Relaxed structures: In4As3Sb

In In4As3Sb, every As atom was replaced by N or P. Each began in the structure of In4As3Sb, and the atoms and the lattice relaxed within its symmetry.

In4As3Sb (R3m), relaxed in optPBE-vdW (VASP):
{"group": "R3m", "cell": {"a": 4.477, "c": 43.9}, "sites": [["As", "3a", 0, 0, 0.2477], ["As", "3a", 0, 0, 0.5001], ["As", "3a", 0, 0, 0.7524], ["In", "3a", 0, 0, 0.1863], ["In", "3a", 0, 0, 0.4386], ["In", "3a", 0, 0, 0.6913], ["In", "3a", 0, 0, 0.934], ["Sb", "3a", 0, 0, 0.9996]]}

In4As3Sb (R3m), relaxed in HSEsol (our DFT code):
{"group": "R3m", "cell": {"a": 4.352, "c": 42.68}, "sites": [["As", "3a", 0, 0, 0.2477], ["As", "3a", 0, 0, 0.5001], ["As", "3a", 0, 0, 0.7525], ["In", "3a", 0, 0, 0.1863], ["In", "3a", 0, 0, 0.4386], ["In", "3a", 0, 0, 0.6913], ["In", "3a", 0, 0, 0.934], ["Sb", "3a", 0, 0, 0.9995]]}

In4As3Sb (R3m), relaxed in rev-vdW-DF2 (CP2K):
{"group": "R3m", "cell": {"a": 4.46, "c": 43.731}, "sites": [["As", "3a", 0, 0, 0.2477], ["As", "3a", 0, 0, 0.5001], ["As", "3a", 0, 0, 0.7526], ["In", "3a", 0, 0, 0.1862], ["In", "3a", 0, 0, 0.4387], ["In", "3a", 0, 0, 0.6914], ["In", "3a", 0, 0, 0.9338], ["Sb", "3a", 0, 0, 0.9995]]}

In4N3Sb (R3m), unstable to distortion according to a learned potential, relaxed in HSE06 (our DFT code):
{"group": "R3m", "cell": {"a": 3.465, "c": 45.425}, "sites": [["In", "3a", 0, 0, 0.1833], ["In", "3a", 0, 0, 0.4526], ["In", "3a", 0, 0, 0.7213], ["In", "3a", 0, 0, 0.9147], ["N", "3a", 0, 0, 0.2306], ["N", "3a", 0, 0, 0.5], ["N", "3a", 0, 0, 0.7694], ["Sb", "3a", 0, 0, 0.978]]}

In4N3Sb (R3m), unstable to distortion according to a learned potential, relaxed in HSEsol (our DFT code):
{"group": "R3m", "cell": {"a": 3.433, "c": 44.815}, "sites": [["In", "3a", 0, 0, 0.1834], ["In", "3a", 0, 0, 0.4523], ["In", "3a", 0, 0, 0.7205], ["In", "3a", 0, 0, 0.9152], ["N", "3a", 0, 0, 0.231], ["N", "3a", 0, 0, 0.4999], ["N", "3a", 0, 0, 0.7689], ["Sb", "3a", 0, 0, 0.9789]]}

In4P3Sb (R3m), relaxed in optPBE-vdW (VASP):
{"group": "R3m", "cell": {"a": 4.346, "c": 42.803}, "sites": [["In", "3a", 0, 0, 0.068], ["In", "3a", 0, 0, 0.3065], ["In", "3a", 0, 0, 0.5606], ["In", "3a", 0, 0, 0.8143], ["P", "3a", 0, 0, 0.2462], ["P", "3a", 0, 0, 0.4999], ["P", "3a", 0, 0, 0.7536], ["Sb", "3a", 0, 0, 0.001]]}

In4P3Sb (R3m), relaxed in HSE06 (our DFT code):
{"group": "R3m", "cell": {"a": 4.281, "c": 42.131}, "sites": [["In", "3a", 0, 0, 0.0678], ["In", "3a", 0, 0, 0.3067], ["In", "3a", 0, 0, 0.5607], ["In", "3a", 0, 0, 0.8143], ["P", "3a", 0, 0, 0.2463], ["P", "3a", 0, 0, 0.4999], ["P", "3a", 0, 0, 0.7534], ["Sb", "3a", 0, 0, 0.0009]]}

In4P3Sb (R3m), relaxed in HSEsol (our DFT code):
{"group": "R3m", "cell": {"a": 4.241, "c": 41.735}, "sites": [["In", "3a", 0, 0, 0.0677], ["In", "3a", 0, 0, 0.3067], ["In", "3a", 0, 0, 0.5607], ["In", "3a", 0, 0, 0.8143], ["P", "3a", 0, 0, 0.2463], ["P", "3a", 0, 0, 0.4999], ["P", "3a", 0, 0, 0.7534], ["Sb", "3a", 0, 0, 0.001]]}

In4P3Sb (R3m), relaxed in rev-vdW-DF2 (CP2K):
{"group": "R3m", "cell": {"a": 4.328, "c": 42.608}, "sites": [["In", "3a", 0, 0, 0.1855], ["In", "3a", 0, 0, 0.4395], ["In", "3a", 0, 0, 0.6937], ["In", "3a", 0, 0, 0.9317], ["P", "3a", 0, 0, 0.2464], ["P", "3a", 0, 0, 0.5002], ["P", "3a", 0, 0, 0.7541], ["Sb", "3a", 0, 0, 0.999]]}

In4P3Sb (R3m), held on the lattice of In4As3Sb, relaxed in HSE06 (our DFT code):
{"group": "R3m", "cell": {"a": 4.398, "c": 43.128}, "sites": [["In", "3a", 0, 0, 0.0677], ["In", "3a", 0, 0, 0.3069], ["In", "3a", 0, 0, 0.5607], ["In", "3a", 0, 0, 0.8143], ["P", "3a", 0, 0, 0.2465], ["P", "3a", 0, 0, 0.5], ["P", "3a", 0, 0, 0.7535], ["Sb", "3a", 0, 0, 0.0004]]}

In4P3Sb (R3m), held on the lattice of In4As3Sb, relaxed in HSEsol (our DFT code):
{"group": "R3m", "cell": {"a": 4.352, "c": 42.676}, "sites": [["In", "3a", 0, 0, 0.1857], ["In", "3a", 0, 0, 0.4392], ["In", "3a", 0, 0, 0.6931], ["In", "3a", 0, 0, 0.9323], ["P", "3a", 0, 0, 0.2466], ["P", "3a", 0, 0, 0.5], ["P", "3a", 0, 0, 0.7535], ["Sb", "3a", 0, 0, 0.9995]]}
